Tetragonal Ge2Cd2STe3 from first principles

Ge2Cd2STe3 was derived from Pb2Sn2STe3 (P4/mmm; itself made from Pb4SSe3 by substitution) by replacing Pb by Ge, then replacing Sn by Cd.

How was it computed?
VASP relaxed the cell in r2SCAN, with PBE PAW potentials (S, Ge_d, Cd, Te), a 500 eV cutoff, Gaussian smearing of 0.1 eV. That geometry also served for LDA (GPAW). A copy was also relaxed with PBEsol (VASP) and the machine-learned potential SevenNet-0.

Computing times, on virtual CPUs of a shared Intel Xeon server
Method | k-points | One run
r2SCAN (VASP) | 9×9×3 | not given
r2SCAN (GPAW) | 9×9×3 | 2.2 min on 4 CPUs
PBEsol (VASP) | 9×9×3 | not given
LDA (GPAW) | 9×9×3 | 2.1 min on 2 CPUs
SCAN (GPAW) | 9×9×3 | 4.5 min on 2 CPUs
HSE06 (VASP) | 5×5×2 | not given
SevenNet-0 | n/a | under 1 s on 1 CPU
One run is the wall time to compute the 8-atom cell from scratch, at fixed geometry with those k-points, plus any analysis of its bands, orbitals and charges, which differs between methods.

A machine-learned potential finds that this structure, once disturbed, distorts and gains at least 44 meV per atom. The formation energy's elemental references include the S8 molecule. The density of states is a broadened average over interpolated bands, and can be 20% or more from the value at the Fermi level itself.

Where are the atoms?
The crystal is tetragonal (P4/mmm). Its primitive cell in fractional coordinates:
a, b, c = 4.192, 4.192, 11.74 Å; α, β, γ = 90°, 90°, 90°
S 0 0 0.5
Cd 0.5 0.5 0
Cd 0.5 0.5 0.5
Te 0.5 0.5 0.2603
Te 0 0 0
Te 0.5 0.5 0.7397
Ge 0 0 0.2775
Ge 0 0 0.7225

What does the calculation predict?
Method | Formation energy (eV/atom) | Volume per atom (Å³) | Density of states at E_F (states/eV per atom)
r2SCAN | −0.225 | 25.79 | 0.16
PBEsol | −0.197 | 24.84 | 0.24
SevenNet-0 | −0.245 | 26.53 | n/a
LDA | n/a | n/a | 0.26

It has no band gap in r2SCAN. VdW-DF2 in the program VASP disagrees on the volume per atom, giving 30.05 Å³.

What is known of its stability?
At 0 K, SevenNet-0 finds it unstable, with imaginary vibration at the zone centre (down to 94i cm⁻¹).